Relaxed structures: Yb2MnSe4

One point defect at a time was put into Yb2MnSe4: Mn vacancy; Yb-on-Mn antisite; Mn-on-Yb antisite. The perfect cell has 28 atoms. Its lattice was held, and the atoms relaxed.

Yb2MnSe4 (Fd-3m), spin-polarized, relaxed in PBEsol:
{"group": "Fd-3m", "origin": 2, "cell": {"a": 11.257}, "sites": [["Mn", "8b", 0.125, 0.125, 0.625], ["Se", "32e", 0, 0, 0.75], ["Yb", "16c", 0, 0, 0]]}

A neutral Mn vacancy in Yb2MnSe4 (Fd-3m), 28-atom cell, spin-polarized, relaxed in PBEsol:
{"group": "P-4m2", "cell": {"a": 7.96, "c": 11.257}, "sites": [["Mn", "1c", 0.5, 0.5, 0.5], ["Mn", "2g", 0, 0.5, 0.2488], ["Se", "4j", 0, 0.2507, 0.3751], ["Se", "4j", 0, 0.2589, 0.8692], ["Se", "4k", 0.2507, 0.5, 0.1245], ["Se", "4k", 0.2537, 0.5, 0.6208], ["Yb", "4j", 0, 0.2503, 0.6262], ["Yb", "4k", 0.2459, 0.5, 0.8726]]}

A neutral Mn-on-Yb antisite in Yb2MnSe4 (Fd-3m), 28-atom cell, spin-polarized, relaxed in PBEsol:
{"group": "P2/m", "cell": {"a": 7.96, "b": 7.96, "c": 11.257, "beta": 90.0}, "sites": [["Mn", "1d", 0.5, 0, 0], ["Mn", "2m", 0.2532, 0, 0.37], ["Mn", "2n", 0.2579, 0.5, 0.1208], ["Se", "2m", 0.0012, 0, 0.7518], ["Se", "2m", 0.4949, 0, 0.2261], ["Se", "2n", 0.0001, 0.5, 0.242], ["Se", "2n", 0.4983, 0.5, 0.7502], ["Se", "4o", 0.2515, 0.2471, 0.5016], ["Se", "4o", 0.274, 0.2306, 0.0041], ["Yb", "1a", 0, 0, 0], ["Yb", "1f", 0, 0.5, 0.5], ["Yb", "1h", 0.5, 0.5, 0.5], ["Yb", "4o", 0.2516, 0.2489, 0.753]]}
